Relaxed structures: PbCd5S3Se3

One point defect at a time was put into PbCd5S3Se3: Se vacancy (site 3 of 3); Cd vacancy (site 3 of 5); Se interstitial. The perfect cell has 36 atoms. Its lattice was held, and the atoms relaxed.

PbCd5S3Se3 (Cm), relaxed in HSE06:
{"group": "Cm", "cell": {"a": 15.596, "b": 4.319, "c": 10.404, "beta": 101.92}, "sites": [["Cd", "2a", 0.0989, 0.5, 0.7116], ["Cd", "2a", 0.2215, 0, 0.4563], ["Cd", "2a", 0.2845, 0, 0.0638], ["Cd", "2a", 0.3814, 0.5, 0.7714], ["Cd", "2a", 0.4514, 0.5, 0.3947], ["Pb", "2a", 0.0748, 0.5, 0.0911], ["S", "2a", 0.0931, 0, 0.5732], ["S", "2a", 0.1701, 0, 0.209], ["S", "2a", 0.4676, 0, 0.8196], ["Se", "2a", 0.2506, 0.5, 0.9058], ["Se", "2a", 0.3174, 0.5, 0.516], ["Se", "2a", 0.437, 0, 0.2392]]}

PbCd5S3Se3 (Cm), relaxed in r2SCAN+rVV10:
{"group": "Cm", "cell": {"a": 15.453, "b": 4.28, "c": 10.329, "beta": 101.35}, "sites": [["Cd", "2a", 0.0968, 0.5, 0.7125], ["Cd", "2a", 0.2219, 0, 0.4589], ["Cd", "2a", 0.2863, 0, 0.0643], ["Cd", "2a", 0.3789, 0.5, 0.7708], ["Cd", "2a", 0.453, 0.5, 0.3921], ["Pb", "2a", 0.0782, 0.5, 0.0872], ["S", "2a", 0.0919, 0, 0.5744], ["S", "2a", 0.1713, 0, 0.2121], ["S", "2a", 0.4647, 0, 0.8223], ["Se", "2a", 0.2476, 0.5, 0.9056], ["Se", "2a", 0.3186, 0.5, 0.5154], ["Se", "2a", 0.439, 0, 0.2362]]}

A neutral Se vacancy (site 3 of 3) in PbCd5S3Se3 (Cm), 36-atom cell, relaxed in HSE06:
35
Lattice="-7.7954 6.4789 -0.1984 7.7954 6.4789 0.1984 2.4067 0 -10.1216" pbc="T T T"
Cd 6.178 4.319 -9.841
Cd -1.104 6.435 -9.501
Cd 6.691 8.682 -9.302
Pb 3.21 2.073 -9.115
Pb 3.21 6.566 -9.115
Pb 2.772 10.798 -8.728
S -3.333 6.298 -8.185
S 4.505 4.319 -7.983
S 4.462 8.819 -7.987
Se 0.773 1.934 -7.619
Se 0.773 6.704 -7.619
Cd 0.733 4.319 -6.261
Cd 0.789 9.326 -6.137
Cd 0.789 12.271 -6.137
Cd -2.98 6.48 -5.636
Cd 4.781 4.319 -5.404
Cd 4.815 8.637 -5.438
Se -1.61 4.319 -5.005
Se -1.611 8.664 -5.004
Se 6.184 6.453 -4.806
S -5.24 6.416 -4.455
S 2.476 4.319 -4.337
S 2.555 8.702 -4.257
Cd 2.252 2.121 -2.973
Cd 2.252 6.518 -2.973
Cd 2.381 10.798 -2.746
Cd -1.202 4.319 -2.396
Cd -1.183 8.698 -2.388
Cd 6.612 6.42 -2.19
S -0.007 2.139 -1.825
S -0.007 6.499 -1.825
S 0.072 10.798 -1.621
Se -3.616 8.549 -1.131
Se -3.499 4.319 -1.01
Se 4.18 6.568 -0.933

A neutral Se vacancy (site 3 of 3) in PbCd5S3Se3 (Cm), 36-atom cell, relaxed in PBEsol:
35
Lattice="-7.6953 6.4123 -0.2187 7.6953 6.4123 0.2187 2.3465 0 -10.005" pbc="T T T"
Cd 6.062 4.275 -9.722
Cd -1.107 6.368 -9.39
Cd 6.588 8.594 -9.171
Pb 3.178 2.051 -9.024
Pb 3.178 6.499 -9.024
Pb 2.665 10.687 -8.622
S -3.314 6.225 -8.092
S 4.429 4.275 -7.851
S 4.381 8.737 -7.873
Se 0.75 1.887 -7.523
Se 0.75 6.662 -7.523
Cd 0.736 4.275 -6.217
Cd 0.794 9.237 -6.096
Cd 0.794 12.137 -6.096
Cd -2.956 6.417 -5.58
Cd 4.739 8.545 -5.361
Cd 4.713 4.275 -5.305
Se -1.588 4.275 -4.968
Se -1.577 8.571 -4.969
Se 6.118 6.391 -4.751
S -5.196 6.348 -4.42
S 2.423 4.275 -4.274
S 2.5 8.614 -4.202
Cd 2.201 2.101 -2.928
Cd 2.201 6.449 -2.928
Cd 2.329 10.687 -2.705
Cd -1.205 4.275 -2.383
Cd -1.189 8.614 -2.373
Cd 6.506 6.348 -2.154
S -0.039 2.115 -1.793
S -0.039 6.435 -1.793
S 0.043 10.687 -1.591
Se -3.592 8.445 -1.139
Se -3.473 4.275 -1.009
Se 4.104 6.517 -0.92

A neutral Se vacancy (site 3 of 3) in PbCd5S3Se3 (Cm), 36-atom cell, relaxed in r2SCAN:
35
Lattice="-7.7756 6.4619 -0.2122 7.7756 6.4619 0.2122 2.3824 0 -10.112" pbc="T T T"
Cd 6.157 4.308 -9.823
Cd -1.106 6.416 -9.491
Cd 6.67 8.662 -9.279
Pb 3.205 2.073 -9.108
Pb 3.205 6.543 -9.108
Pb 2.719 10.77 -8.728
S -3.342 6.273 -8.187
S 4.434 8.805 -7.974
S 4.509 4.308 -7.941
Se 0.764 1.913 -7.607
Se 0.764 6.703 -7.607
Cd 0.73 4.308 -6.268
Cd 0.779 9.319 -6.151
Cd 0.779 12.221 -6.151
Cd -2.99 6.465 -5.642
Cd 4.763 4.308 -5.368
Cd 4.785 8.613 -5.43
Se -1.613 4.308 -5.012
Se -1.608 8.634 -5.006
Se 6.167 6.444 -4.794
S -5.249 6.399 -4.467
S 2.453 4.308 -4.324
S 2.526 8.679 -4.255
Cd 2.237 2.115 -2.963
Cd 2.237 6.501 -2.963
Cd 2.37 10.77 -2.743
Cd -1.21 4.308 -2.406
Cd -1.189 8.673 -2.393
Cd 6.587 6.404 -2.181
S -0.021 2.135 -1.814
S -0.021 6.481 -1.814
S 0.062 10.77 -1.619
Se -3.615 8.518 -1.141
Se -3.5 4.308 -1.017
Se 4.161 6.559 -0.928

A neutral Cd vacancy (site 3 of 5) in PbCd5S3Se3 (Cm), 36-atom cell, spin-polarized, relaxed in HSE06:
35
Lattice="-7.7954 6.4789 -0.1984 7.7954 6.4789 0.1984 2.4067 0 -10.1216" pbc="T T T"
Cd -1.074 6.479 -9.601
Cd 6.661 4.264 -9.457
Cd 6.661 8.694 -9.457
Pb 3.578 6.479 -9.339
Pb 3.137 2.146 -9.139
Pb 3.137 10.811 -9.139
S -3.332 6.479 -8.265
S 4.505 4.114 -8.008
S 4.505 8.844 -8.008
Se 0.865 6.479 -7.799
Se 0.738 2.151 -7.709
Se 0.738 10.806 -7.709
Cd 0.685 4.399 -6.167
Cd 0.685 8.558 -6.167
Cd 8.342 6.479 -5.838
Cd -3.049 6.479 -5.621
Cd 4.8 4.381 -5.443
Cd 4.8 8.577 -5.443
Se -1.679 4.313 -4.952
Se -1.679 8.645 -4.952
Se 6.071 6.479 -4.587
S -5.333 6.479 -4.49
S 2.484 4.299 -4.332
S 2.484 8.659 -4.332
Cd 2.336 6.479 -2.951
Cd 2.302 2.17 -2.851
Cd 2.302 10.788 -2.851
Cd -1.171 4.309 -2.328
Cd -1.171 8.649 -2.328
S 0.03 6.479 -1.833
S 0.076 2.202 -1.624
S 0.076 10.756 -1.624
Se -3.564 4.352 -1.104
Se -3.564 8.605 -1.104
Se 3.879 6.479 -0.719

A neutral Cd vacancy (site 3 of 5) in PbCd5S3Se3 (Cm), 36-atom cell, spin-polarized, relaxed in PBEsol:
35
Lattice="-7.6953 6.4123 -0.2187 7.6953 6.4123 0.2187 2.3465 0 -10.005" pbc="T T T"
Cd -1.088 6.412 -9.519
Cd 6.594 4.245 -9.323
Cd 6.594 8.579 -9.323
Pb 3.52 6.412 -9.221
Pb 3.161 2.204 -9.08
Pb 3.161 10.62 -9.08
S -3.33 6.412 -8.209
S 4.498 4.23 -7.816
S 4.498 8.595 -7.816
Se 0.865 6.412 -7.741
Se 0.75 2.11 -7.635
Se 0.75 10.714 -7.635
Cd 0.687 4.33 -6.129
Cd 0.687 8.495 -6.129
Cd 8.236 6.412 -5.752
Cd -3.03 6.412 -5.626
Cd 4.762 4.409 -5.28
Cd 4.762 8.416 -5.28
Se -1.67 4.266 -4.94
Se -1.67 8.558 -4.94
S -5.264 6.412 -4.456
S 2.43 4.261 -4.271
Se 6.081 6.412 -4.307
S 2.43 8.564 -4.271
Cd 2.205 6.412 -2.919
Cd 2.184 2.142 -2.826
Cd 2.184 10.682 -2.826
Cd -1.201 4.226 -2.334
Cd -1.201 8.598 -2.334
S -0.071 6.412 -1.805
S -0.042 2.109 -1.659
S -0.042 10.715 -1.659
Se -3.585 4.287 -1.104
Se -3.585 8.538 -1.104
Se 3.809 6.412 -0.745

A neutral Cd vacancy (site 3 of 5) in PbCd5S3Se3 (Cm), 36-atom cell, spin-polarized, relaxed in r2SCAN:
35
Lattice="-7.7756 6.4619 -0.2122 7.7756 6.4619 0.2122 2.3824 0 -10.112" pbc="T T T"
Cd -1.076 6.462 -9.608
Cd 6.645 4.269 -9.448
Cd 6.645 8.655 -9.448
Pb 3.56 6.462 -9.327
Pb 3.142 2.153 -9.141
Pb 3.142 10.77 -9.141
S -3.325 6.462 -8.253
S 4.504 4.134 -7.965
S 4.504 8.789 -7.965
Se 0.868 6.462 -7.81
Se 0.732 2.141 -7.708
Se 0.732 10.783 -7.708
Cd 0.682 4.384 -6.172
Cd 0.682 8.539 -6.172
Cd 8.311 6.462 -5.823
Cd -3.052 6.462 -5.625
Cd 4.785 4.386 -5.406
Cd 4.785 8.538 -5.406
Se -1.681 4.3 -4.957
Se -1.681 8.624 -4.957
S -5.333 6.462 -4.5
Se 6.069 6.462 -4.509
S 2.46 4.288 -4.321
S 2.46 8.636 -4.321
Cd 2.257 2.16 -2.85
Cd 2.31 6.462 -2.934
Cd 2.257 10.763 -2.85
Cd -1.187 4.283 -2.333
Cd -1.187 8.641 -2.333
S -0.003 6.462 -1.83
S 0.023 2.158 -1.637
S 0.023 10.766 -1.637
Se -3.589 4.336 -1.115
Se -3.589 8.588 -1.115
Se 3.919 6.462 -0.758

A neutral Se interstitial in PbCd5S3Se3 (Cm), 36-atom cell, relaxed in HSE06:
37
Lattice="-7.7954 6.4789 -0.1984 7.7954 6.4789 0.1984 2.4067 0 -10.1216" pbc="T T T"
Cd -1.067 6.398 -9.687
Pb 2.493 3.412 -9.375
Cd 6.497 4.27 -9.406
Cd 6.524 8.568 -9.422
Pb 3.03 7.128 -9.246
Pb 3.034 11.219 -9.208
S 4.524 5.279 -8.056
S -3.073 6.617 -8.046
S 4.487 9.219 -8.024
Se 4.595 2.371 -7.944
Se 0.657 1.957 -7.764
Se 0.758 6.293 -7.71
Se 0.667 10.614 -7.741
Cd 0.637 4.09 -6.138
Cd 0.623 8.455 -6.134
Cd 8.451 6.278 -5.943
Cd 4.685 4.263 -5.623
Cd 4.725 8.517 -5.576
Cd -2.956 6.419 -5.481
Se -1.718 4.173 -4.974
Se -1.691 8.634 -4.899
Se 6.083 6.396 -4.766
S -5.315 6.344 -4.517
S 2.477 4.143 -4.35
S 2.482 8.489 -4.357
Cd 2.368 2.013 -2.857
Cd 2.344 6.321 -2.944
Cd 2.337 10.647 -2.924
Cd -1.203 4.078 -2.435
Cd -1.171 8.425 -2.347
Cd 6.575 6.325 -2.163
S 0.046 6.23 -1.867
S 0.043 10.614 -1.825
S 0.084 1.972 -1.704
Se -3.563 4.231 -1.136
Se -3.528 8.568 -1.113
Se 4.194 6.428 -0.939

A neutral Se interstitial in PbCd5S3Se3 (Cm), 36-atom cell, relaxed in r2SCAN+rVV10:
37
Lattice="-7.7232 6.42 -0.2332 7.7232 6.42 0.2332 2.3376 0 -10.0611" pbc="T T T"
Cd -1.134 6.324 -9.639
Pb 2.392 3.514 -9.322
Cd 6.345 4.259 -9.312
Cd 6.394 8.467 -9.35
Pb 2.866 7.269 -9.194
Pb 2.876 11.321 -9.198
S 4.447 5.484 -7.986
S -3.098 6.666 -7.975
S 4.42 9.363 -8.001
Se 4.511 2.484 -7.852
Se 0.645 1.853 -7.783
Se 0.691 6.159 -7.676
Se 0.61 10.435 -7.73
Cd 0.603 3.943 -6.119
Cd 0.562 8.301 -6.089
Cd 8.367 6.143 -5.895
Cd 4.601 4.259 -5.611
Cd 4.641 8.403 -5.647
Cd -2.917 6.358 -5.434
Se -1.734 4.087 -4.951
Se -1.704 8.579 -4.823
Se 6.019 6.341 -4.712
S -5.292 6.247 -4.525
S 2.442 8.357 -4.354
S 2.417 4.06 -4.323
Cd 2.337 6.222 -2.921
Cd 2.35 10.495 -2.91
Cd 2.364 1.953 -2.819
Cd -1.168 3.958 -2.437
Cd -1.145 8.265 -2.303
Cd 6.55 6.217 -2.128
S 0.073 6.098 -1.768
S 0.068 10.451 -1.786
S 0.114 1.898 -1.606
Se -3.521 4.183 -1.164
Se -3.501 8.488 -1.111
Se 4.169 6.358 -0.941
